Relaxed structures: Si6C5Ge

In Si6C5Ge, one Ge atom in 4 was replaced by N, P or As. All runs used one cell of 48 atoms, in which the atoms and the lattice relaxed.

N substituting for Ge in Si6C5Ge (R3), 1 in 4, relaxed in PBEsol (VASP):
{"group": "R3", "cell": {"a": 10.987, "c": 15.658}, "sites": [["C", "3a", 0, 0, 0.0457], ["C", "3a", 0, 0, 0.7043], ["C", "9b", 0.0012, 0.6633, 0.8757], ["C", "9b", 0.0023, 0.163, 0.8749], ["C", "9b", 0.0045, 0.1667, 0.2137], ["C", "9b", 0.0086, 0.5047, 0.0449], ["C", "9b", 0.1679, 0.0064, 0.5358], ["C", "9b", 0.1704, 0.8282, 0.0404], ["Ge", "9b", 0.0006, 0.4966, 0.3735], ["N", "3a", 0, 0, 0.3755], ["Si", "3a", 0, 0, 0.1695], ["Si", "3a", 0, 0, 0.4972], ["Si", "3a", 0, 0, 0.8286], ["Si", "9b", 0.0021, 0.5029, 0.8305], ["Si", "9b", 0.0025, 0.6889, 0.3298], ["Si", "9b", 0.0026, 0.1688, 0.3353], ["Si", "9b", 0.0258, 0.1681, 0.9954], ["Si", "9b", 0.1668, 0.8329, 0.5031], ["Si", "9b", 0.1671, 0.3357, 0.848], ["Si", "9b", 0.1725, 0.0286, 0.6589]]}

P substituting for Ge in Si6C5Ge (R3), 1 in 4, relaxed in PBEsol (VASP):
{"group": "R3", "cell": {"a": 11.096, "c": 15.792}, "sites": [["C", "3a", 0, 0, 0.046], ["C", "3a", 0, 0, 0.7051], ["C", "9b", 0.0019, 0.6627, 0.8752], ["C", "9b", 0.0024, 0.1624, 0.8751], ["C", "9b", 0.0024, 0.5016, 0.0455], ["C", "9b", 0.0044, 0.1715, 0.2101], ["C", "9b", 0.1675, 0.8317, 0.0393], ["C", "9b", 0.1697, 0.4964, 0.2068], ["Ge", "9b", 0.1654, 0.3334, 0.706], ["P", "3a", 0, 0, 0.3733], ["Si", "3a", 0, 0, 0.1706], ["Si", "3a", 0, 0, 0.5117], ["Si", "3a", 0, 0, 0.8291], ["Si", "9b", 0.0005, 0.5013, 0.8297], ["Si", "9b", 0.0029, 0.6906, 0.3292], ["Si", "9b", 0.0029, 0.1901, 0.33], ["Si", "9b", 0.0232, 0.1645, 0.9956], ["Si", "9b", 0.1668, 0.3335, 0.8463], ["Si", "9b", 0.1668, 0.833, 0.5042], ["Si", "9b", 0.1704, 0.0261, 0.6618]]}

As substituting for Ge in Si6C5Ge (R3), 1 in 4, relaxed in PBEsol (VASP):
{"group": "R3", "cell": {"a": 11.119, "c": 15.825}, "sites": [["As", "3a", 0, 0, 0.3732], ["C", "3a", 0, 0, 0.046], ["C", "3a", 0, 0, 0.7052], ["C", "9b", 0.0012, 0.5011, 0.0457], ["C", "9b", 0.0021, 0.6626, 0.8751], ["C", "9b", 0.0024, 0.1623, 0.8751], ["C", "9b", 0.0044, 0.1726, 0.2094], ["C", "9b", 0.1669, 0.8324, 0.0391], ["C", "9b", 0.1693, 0.496, 0.2077], ["Ge", "9b", 0.166, 0.3336, 0.7059], ["Si", "3a", 0, 0, 0.1706], ["Si", "3a", 0, 0, 0.515], ["Si", "3a", 0, 0, 0.8292], ["Si", "9b", 0.0002, 0.5002, 0.5127], ["Si", "9b", 0.0002, 0.5009, 0.8295], ["Si", "9b", 0.003, 0.691, 0.329], ["Si", "9b", 0.003, 0.195, 0.3288], ["Si", "9b", 0.0226, 0.1638, 0.9957], ["Si", "9b", 0.1668, 0.8329, 0.5044], ["Si", "9b", 0.1701, 0.0256, 0.6624]]}
